Relaxed structures: NaBiF4

Films of NaBiF4 with (11-20) faces were cut to different thicknesses. Each has the bulk's composition, and bare surfaces. Indices refer to the conventional cell of the ordered crystal (R-3m). On the cubic axes of the simpler crystal in which Na and Bi aren't told apart, (11-20) is of the type {110}. The in-plane lattice was held at the bulk's, and all atoms relaxed.

The (11-20) surface of NaBiF4 (R-3m), 4.1 Å film, relaxed in PBE (VASP):
12
Lattice="6.8327 -0.0039 0 -2.4796 6.6901 0 0 0 15.0588" pbc="T T F"
F 3.119 2.415 6.512
F 1.234 4.271 6.512
F 5.444 0.921 6.617
F -1.091 5.766 6.617
Bi 3.416 -0.002 6.784
Na -1.24 3.345 6.91
Na 0 0 8.149
Bi 2.177 3.343 8.274
F 0.149 2.421 8.442
F 4.204 4.266 8.442
F 2.473 0.926 8.546
F 1.88 5.761 8.546

The (11-20) surface of NaBiF4 (R-3m), 6.2 Å film, relaxed in PBE (VASP):
18
Lattice="6.8327 -0.0039 0 -2.4796 6.6901 0 0 0 17.1176" pbc="T T F"
Bi 3.416 -0.002 6.579
F 5.46 0.884 6.624
F 3.079 2.292 6.609
F 1.274 4.394 6.609
F -1.107 5.802 6.624
Na -1.24 3.345 6.858
Na 0 0 8.559
F 2.429 0.729 8.559
F 0.077 2.519 8.559
Bi 2.177 3.343 8.559
F 4.276 4.167 8.559
F 1.924 5.957 8.559
Na -1.24 3.345 10.26
Bi 3.416 -0.002 10.539
F 5.46 0.884 10.493
F 3.079 2.292 10.509
F 1.274 4.394 10.509
F -1.107 5.802 10.493

The (11-20) surface of NaBiF4 (R-3m), 8.2 Å film, relaxed in PBE (VASP):
24
Lattice="6.8327 -0.0039 0 -2.4796 6.6901 0 0 0 19.1764" pbc="T T F"
F 3.153 2.385 6.405
F 1.201 4.301 6.405
Bi 3.416 -0.002 6.657
F 5.448 0.876 6.842
F -1.095 5.81 6.842
Na -1.24 3.345 6.949
Bi 2.177 3.343 8.247
F 2.572 0.952 8.494
F 1.781 5.734 8.494
Na 0 0 8.604
F 0.098 2.581 8.63
F 4.255 4.105 8.63
F 5.495 0.76 10.546
F -1.142 5.927 10.546
Na -1.24 3.345 10.573
F 3.02 2.389 10.683
F 1.333 4.298 10.683
Bi 3.416 -0.002 10.929
Na 0 0 12.227
F 0.145 2.465 12.334
F 4.209 4.221 12.334
Bi 2.177 3.343 12.52
F 2.44 0.956 12.771
F 1.913 5.73 12.771
